Relaxed structures: InGaAl2P4

A uniaxial stress strained InGaAl2P4 along [001]. Positive strain is tensile. The atoms and the rest of the lattice relaxed, so that the only stress is the imposed one.

InGaAl2P4 (P-42m), -1.2% uniaxial strain along [001], relaxed in PBE (VASP):
{"group": "P-42m", "cell": {"a": 5.644, "c": 5.533}, "sites": [["Al", "2f", 0, 0.5, 0.5], ["Ga", "1a", 0, 0, 0], ["In", "1d", 0.5, 0.5, 0], ["P", "4n", 0.2397, 0.2397, 0.2621]]}

InGaAl2P4 (P-42m), -2.4% uniaxial strain along [001], relaxed in PBE (VASP):
{"group": "P-42m", "cell": {"a": 5.666, "c": 5.466}, "sites": [["Al", "2f", 0, 0.5, 0.5], ["Ga", "1a", 0, 0, 0], ["In", "1d", 0.5, 0.5, 0], ["P", "4n", 0.2397, 0.2397, 0.2624]]}

InGaAl2P4 (P-42m), -3.6% uniaxial strain along [001], relaxed in PBE (VASP):
{"group": "P-42m", "cell": {"a": 5.69, "c": 5.398}, "sites": [["Al", "2f", 0, 0.5, 0.5], ["Ga", "1a", 0, 0, 0], ["In", "1d", 0.5, 0.5, 0], ["P", "4n", 0.2397, 0.2397, 0.2628]]}

InGaAl2P4 (P-42m), -3.6% uniaxial strain along [001], other dimensions held, relaxed in PBE (VASP):
{"group": "P-42m", "cell": {"a": 5.622, "c": 5.398}, "sites": [["Al", "2f", 0, 0.5, 0.5], ["Ga", "1a", 0, 0, 0], ["In", "1d", 0.5, 0.5, 0], ["P", "4n", 0.2394, 0.2394, 0.2626]]}
